Relaxed structures: Sr4Nb3O10

One point defect at a time was put into Sr4Nb3O10: Sr vacancy (12-fold site); Nb vacancy (site 1 of 2). The perfect cell has 34 atoms. Its lattice was held, and the atoms relaxed.

Sr4Nb3O10 (I4/mmm), relaxed in r2SCAN:
{"group": "I4/mmm", "cell": {"a": 4.034, "c": 28.724}, "sites": [["Nb", "2a", 0, 0, 0], ["Nb", "4e", 0, 0, 0.1408], ["O", "4c", 0, 0.5, 0], ["O", "4e", 0, 0, 0.0709], ["O", "4e", 0, 0, 0.212], ["O", "8g", 0, 0.5, 0.1404], ["Sr", "4e", 0, 0, 0.2965], ["Sr", "4e", 0, 0, 0.4309]]}

Sr4Nb3O10 (I4/mmm), relaxed in PBEsol:
{"group": "I4/mmm", "cell": {"a": 4.014, "c": 28.55}, "sites": [["Nb", "2a", 0, 0, 0], ["Nb", "4e", 0, 0, 0.141], ["O", "4c", 0, 0.5, 0], ["O", "4e", 0, 0, 0.0709], ["O", "4e", 0, 0, 0.2124], ["O", "8g", 0, 0.5, 0.1406], ["Sr", "4e", 0, 0, 0.2965], ["Sr", "4e", 0, 0, 0.431]]}

A neutral Sr vacancy (12-fold site) in Sr4Nb3O10 (I4/mmm), 34-atom cell, relaxed in r2SCAN:
33
Lattice="-4.0344 4.0344 0 -4.0344 -4.0344 0 2.0172 2.0172 14.3618" pbc="T T T"
O -4.082 -2.017 0.056
O -6.052 -0.047 0.056
O -2.017 0.047 0.056
O -3.987 2.017 0.056
Sr -2.017 -2.017 1.804
Sr -2.017 2.017 1.91
O -4.034 0 2.031
O 0 0 2.035
O -4.037 -2.017 4.035
O -6.052 -0.003 4.035
Nb -4.034 0 4.027
O -2.017 0.003 4.035
Nb 0 0 4.036
O -4.032 2.017 4.035
Sr -2.017 -2.017 5.872
Sr -2.017 2.017 5.879
O -4.034 0 6.058
O 0 0 6.071
O -2.017 -2.017 8.302
O -2.017 2.017 8.303
Sr -4.034 0 8.535
Sr 0 0 8.606
O -2.064 0 10.29
O -4.034 1.971 10.29
O 0 2.064 10.29
O -1.971 4.034 10.29
Nb -2.017 -2.017 10.373
Nb -2.017 2.017 10.373
O -2.017 -2.017 12.334
O -2.017 2.017 12.333
Sr -4.034 0 12.373
Nb -2.017 -2.017 14.32
Nb -2.017 2.017 14.318

A neutral Sr vacancy (12-fold site) in Sr4Nb3O10 (I4/mmm), 34-atom cell, relaxed in PBEsol:
33
Lattice="-4.0143 4.0143 0 -4.0143 -4.0143 0 2.0072 2.0072 14.2752" pbc="T T T"
O -4.06 -2.007 0.057
O -6.022 -0.046 0.057
O -2.007 0.046 0.057
O -3.969 2.007 0.057
Sr -2.007 -2.007 1.782
Sr -2.007 2.007 1.892
O -4.014 0 2.021
O 0 0 2.026
O -4.017 -2.007 4.02
O -6.022 -0.003 4.02
Nb -4.014 0 4.012
O -2.007 0.003 4.02
Nb 0 0 4.021
O -4.011 2.007 4.02
Sr -2.007 -2.007 5.835
Sr -2.007 2.007 5.842
O -4.014 0 6.035
O 0 0 6.05
O -2.007 -2.007 8.239
O -2.007 2.007 8.24
Sr -4.014 0 8.485
Sr 0 0 8.553
O -2.052 0 10.221
O -4.014 1.962 10.221
O 0 2.052 10.221
O -1.962 4.014 10.221
Nb -2.007 -2.007 10.3
Nb -2.007 2.007 10.3
O -2.007 -2.007 12.257
Sr -4.014 0 12.295
O -2.007 2.007 12.256
Nb -2.007 -2.007 14.238
Nb -2.007 2.007 14.236

A neutral Nb vacancy (site 1 of 2) in Sr4Nb3O10 (I4/mmm), 34-atom cell, relaxed in r2SCAN:
{"group": "Cmmm", "cell": {"a": 5.706, "b": 28.724, "c": 5.706}, "sites": [["Nb", "2c", 0, 0.5, 0.5], ["Nb", "4i", 0, 0.1396, 0], ["Nb", "4j", 0, 0.3583, 0.5], ["O", "4i", 0, 0.0766, 0], ["O", "4i", 0, 0.2127, 0], ["O", "4j", 0, 0.2887, 0.5], ["O", "4j", 0, 0.4265, 0.5], ["O", "8o", 0.2379, 0.5, 0.2621], ["O", "16r", 0.2485, 0.3563, 0.2521], ["Sr", "4i", 0, 0.2961, 0], ["Sr", "4i", 0, 0.4423, 0], ["Sr", "4j", 0, 0.0577, 0.5], ["Sr", "4j", 0, 0.2034, 0.5]]}

A neutral Nb vacancy (site 1 of 2) in Sr4Nb3O10 (I4/mmm), 34-atom cell, relaxed in PBEsol:
{"group": "Cmmm", "cell": {"a": 5.677, "b": 28.55, "c": 5.677}, "sites": [["Nb", "2c", 0, 0.5, 0.5], ["Nb", "4i", 0, 0.1398, 0], ["Nb", "4j", 0, 0.3579, 0.5], ["O", "4i", 0, 0.0763, 0], ["O", "4i", 0, 0.2129, 0], ["O", "4j", 0, 0.2881, 0.5], ["O", "4j", 0, 0.4266, 0.5], ["O", "8o", 0.2392, 0.5, 0.2608], ["O", "16r", 0.2486, 0.356, 0.252], ["Sr", "4i", 0, 0.2963, 0], ["Sr", "4i", 0, 0.4425, 0], ["Sr", "4j", 0, 0.0575, 0.5], ["Sr", "4j", 0, 0.2033, 0.5]]}
